Monoclinic MoTlOCl4 from first principles

The starting structure is a calculated one from the Open Quantum Materials Database.

The geometry is from r2SCAN+rVV10 (our DFT code, 500 eV cutoff) under symmetry constraints. Single-point runs followed with the hybrid HSE06 (VASP). Values from rVV10 (our DFT code) follow a separate relaxation.

Computing times, on virtual CPUs of a shared AMD EPYC server
Method | k-points | One run
r2SCAN+rVV10 (our DFT code) | 7×7×4 | 82 s on 2 CPUs
r2SCAN+rVV10 (VASP) | 7×7×4 | not given
rVV10 (our DFT code) | 7×7×4 | 1.8 min on 1 CPU
r2SCAN (our DFT code) | 7×7×4 | 1.7 min on 1 CPU
M05-2X (VASP) | 4×4×2 | not given
HSE06 (VASP) | 4×4×2 | not given
PBEsol+DMFT (w2dynamics) | 10×10×6 | not given
One run is the wall time to compute the 7-atom cell from scratch, at fixed geometry with those k-points, plus any analysis of its bands, orbitals and charges, which differs between methods. DMFT's k-points and times are for primitive cells, which can have fewer atoms, and one run covers its bands and all the iterations of its loop.

Spin-orbit coupling is left out of the properties listed below, though the crystal holds Tl. Bulk MoTlOCl4 was computed with parallel spins. At its relaxed geometry under rVV10, the lower of two antiparallel starts ends within 15 meV per magnetic atom, so the true order is left open.

Property | r2SCAN+rVV10 | HSE06 | rVV10
Band gap (eV) | 0.77 | 1.79 | 0.39
Formation energy (eV/atom) | −1.432 | n/a | −1.378
Spin moment per atom (μB) | 0.14 | 0.14 | 0.14
Volume per atom (Å³) | 23.54 | n/a | 23.94
Bulk modulus (GPa) | n/a | n/a | 21

In r2SCAN+rVV10 the valence edge is mainly Cl p and Mo d. M05-2X typically makes a semiconductor's gap 2.1 eV too wide. The hybrid M05-2X in the program VASP disagrees on the band gap, giving 4.67 eV. Dynamical mean-field theory (PBEsol+DMFT in w2dynamics; U = 3.7 eV and J = 0.53 eV on Mo d; a static U of 4 eV on Cl p and 8 eV on O p) describes the paramagnet at 600 K. Such results depend on U and J, and a gap is typically 0.6 eV off. The paramagnet is an insulator, whose states are 62% Mo d just below the gap and 69% just above. It has a gap of about 0.5 eV and unscreened d moments of up to 0.9 μB.

At 0 K, r2SCAN+rVV10 finds no imaginary vibration at the zone centre.

data_MoTlOCl4
_symmetry_space_group_name_H-M 'C2'
_symmetry_Int_Tables_number 5
_cell_length_a 11.801
_cell_length_b 4.043
_cell_length_c 7.333
_cell_angle_alpha 90
_cell_angle_beta 109.62
_cell_angle_gamma 90
loop_
_atom_site_label
_atom_site_fract_x
_atom_site_fract_y
_atom_site_fract_z
O1 0 0.9998 0.5
Cl1 0.141 0.5177 0.3434
Cl2 0.3479 0.0157 0.1978
Mo1 0 0.4175 0.5
Tl1 0 0.0022 0